Relaxed structures: HfCoGa2

In HfCoGa2, every Co atom was replaced by Fe, Ni, Cu or Ru. Each began in the structure of HfCoGa2, and the atoms and the lattice relaxed within its symmetry.

HfCoGa2 (Cmcm), relaxed in HSE06:
{"group": "Cmcm", "cell": {"a": 3.978, "b": 9.402, "c": 6.4}, "sites": [["Co", "4c", 0, 0.2067, 0.25], ["Ga", "8f", 0, 0.3605, 0.5494], ["Hf", "4c", 0, 0.0727, 0.75]]}

HfFeGa2 (Cmcm), spin-polarized, unstable to distortion according to a learned potential, relaxed in PBEsol:
{"group": "Cmcm", "cell": {"a": 4.029, "b": 9.441, "c": 6.281}, "sites": [["Fe", "4c", 0, 0.2026, 0.25], ["Ga", "8f", 0, 0.365, 0.5504], ["Hf", "4c", 0, 0.0761, 0.75]]}

HfFeGa2 (Cmcm), spin-polarized, unstable to distortion according to a learned potential, relaxed in HSE06 (doubtful):
{"group": "Cmcm", "cell": {"a": 4.257, "b": 9.983, "c": 6.091}, "sites": [["Fe", "4c", 0, 0.1928, 0.25], ["Ga", "8f", 0, 0.3729, 0.5461], ["Hf", "4c", 0, 0.0749, 0.75]]}

HfNiGa2 (Cmcm), relaxed in PBEsol:
{"group": "Cmcm", "cell": {"a": 4.012, "b": 9.442, "c": 6.253}, "sites": [["Ga", "8f", 0, 0.3672, 0.5493], ["Hf", "4c", 0, 0.0754, 0.75], ["Ni", "4c", 0, 0.2067, 0.25]]}

HfNiGa2 (Cmcm), relaxed in HSE06:
{"group": "Cmcm", "cell": {"a": 4.047, "b": 9.51, "c": 6.285}, "sites": [["Ga", "8f", 0, 0.3665, 0.5491], ["Hf", "4c", 0, 0.0735, 0.75], ["Ni", "4c", 0, 0.2084, 0.25]]}

HfCuGa2 (Cmcm), relaxed in PBEsol:
{"group": "Cmcm", "cell": {"a": 3.962, "b": 9.828, "c": 6.333}, "sites": [["Cu", "4c", 0, 0.2108, 0.25], ["Ga", "8f", 0, 0.3748, 0.551], ["Hf", "4c", 0, 0.0742, 0.75]]}

HfCuGa2 (Cmcm), relaxed in HSE06:
{"group": "Cmcm", "cell": {"a": 4.003, "b": 9.977, "c": 6.388}, "sites": [["Cu", "4c", 0, 0.2112, 0.25], ["Ga", "8f", 0, 0.3758, 0.5515], ["Hf", "4c", 0, 0.0734, 0.75]]}

HfRuGa2 (Cmcm), unstable to distortion according to a learned potential, relaxed in PBEsol:
{"group": "Cmcm", "cell": {"a": 4.254, "b": 9.686, "c": 6.205}, "sites": [["Ga", "8f", 0, 0.372, 0.5487], ["Hf", "4c", 0, 0.0851, 0.75], ["Ru", "4c", 0, 0.1962, 0.25]]}

HfRuGa2 (Cmcm), unstable to distortion according to a learned potential, relaxed in HSE06:
{"group": "Cmcm", "cell": {"a": 4.252, "b": 9.692, "c": 6.336}, "sites": [["Ga", "8f", 0, 0.3688, 0.5497], ["Hf", "4c", 0, 0.0807, 0.75], ["Ru", "4c", 0, 0.1971, 0.25]]}

HfRuGa2 (Cmcm), held on the lattice of HfCoGa2, relaxed in r2SCAN:
{"group": "Cmcm", "cell": {"a": 3.991, "b": 9.401, "c": 6.351}, "sites": [["Ga", "8f", 0, 0.3738, 0.5518], ["Hf", "4c", 0, 0.082, 0.75], ["Ru", "4c", 0, 0.2081, 0.25]]}

HfRuGa2 (Cmcm), held on the lattice of HfCoGa2, relaxed in PBEsol:
{"group": "Cmcm", "cell": {"a": 3.974, "b": 9.357, "c": 6.327}, "sites": [["Ga", "8f", 0, 0.374, 0.5511], ["Hf", "4c", 0, 0.0821, 0.75], ["Ru", "4c", 0, 0.2072, 0.25]]}

HfRuGa2 (Cmcm), held on the lattice of HfCoGa2, relaxed in HSE06:
{"group": "Cmcm", "cell": {"a": 3.978, "b": 9.403, "c": 6.402}, "sites": [["Ga", "8f", 0, 0.3715, 0.5513], ["Hf", "4c", 0, 0.0802, 0.75], ["Ru", "4c", 0, 0.2079, 0.25]]}
